Relaxed structures: Li2NbAsO6

In Li2NbAsO6, every As atom was replaced by P, Sb or Bi. Each began in the structure of Li2NbAsO6, and the atoms and the lattice relaxed within its symmetry.

Li2NbPO6 (R3), held on the lattice of Li2NbAsO6, relaxed in PBE (VASP):
{"group": "R3", "cell": {"a": 5.098, "c": 14.242}, "sites": [["Li", "3a", 0, 0, 0.374], ["Li", "3a", 0, 0, 0.6327], ["Nb", "3a", 0, 0, 0.1503], ["O", "9b", 0.0132, 0.2861, 0.7632], ["O", "9b", 0.0275, 0.6236, 0.5702], ["P", "3a", 0, 0, 0.8427]]}
